Crystal record: Ti3CrGaAl11 (P4mm)

The starting structure is that of Ti4ZnAl11 (P4mm), with the Ti on one of its sites replaced by Cr, and Zn replaced by Ga.

Method
VASP relaxed the atoms and the lattice in PBE, with PBE PAW potentials (Al, Ti_pv, Cr_pv, Ga_d), a 520 eV cutoff, Gaussian smearing of 0.1 eV and 7×7×2 k-points along the computed cell's own vectors. The spins are collinear and spin–orbit coupling is left out, so no moment has an orbital part. An atom's moment is the part within a sphere round it, so the atoms' moments needn't add up to the cell's. In a test, such moments on V to Ni lay typically 0.2 to 0.4 μB from measured ordered moments.

Computing times, on virtual CPUs of a shared Intel Xeon server
Method | k-points | Work | Runs | Total CPU time
PBE (VASP) | 7×7×2 | 1 cell of 16 atoms, relaxed | 3 | 32 min
A total includes any relaxation, mostly from another method's geometry, and further runs for band edges, spin states, other properties or references, whose cells and meshes can differ.

The PBE formation energy is against the pure elements, each relaxed by the same method, and has no fitted corrections. In a test on known compounds, such values lay typically 0.05 eV per atom from measured enthalpies, and over 0.18 in one case of ten. It doesn't show whether the crystal is stable against other compounds.

Results
Property | Method and value
Net spin moment of the 16-atom cell | PBE gives 1.90 μB
Formation energy | PBE gives −0.323 eV/atom
Volume | PBE gives 15.54 Å³ per atom

In PBE the state given has parallel spins, and no gap or one of under 0.1 eV. Its spins started with sizes of 3 μB on Cr. The crystal was relaxed from a start with parallel spins. No other order was tried, so the true one is left open. The relaxation kept the symmetry of the atoms and their starting spins. Any distortions of under 0.02 Å were then averaged out.

Structure
The crystal is tetragonal, P4mm (No. 99), with a = 3.882 Å, c = 16.500 Å. These and the sites are of the conventional cell, and the computed one has 16 atoms.

Element | Site | Position | Spin moment in PBE (μB)
Al | 2c | 0, 1/2, 0.9968 | 0.00
Al | 2c | 0, 1/2, 0.5062 | −0.02
Al | 2c | 0, 1/2, 0.2528 | 0.00
Al | 2c | 0, 1/2, 0.7446 | −0.02
Al | 1a | 0, 0, 0.6251 | −0.03
Al | 1a | 0, 0, 0.3800 | 0.00
Al | 1b | 1/2, 1/2, 0.8714 | 0.00
Ti | 1b | 1/2, 1/2, 0.3836 | 0.02
Ti | 1a | 0, 0, 0.8760 | −0.14
Ti | 1a | 0, 0, 0.1187 | −0.02
Cr | 1b | 1/2, 1/2, 0.6211 | 2.17
Ga | 1b | 1/2, 1/2, 0.1232 | 0.00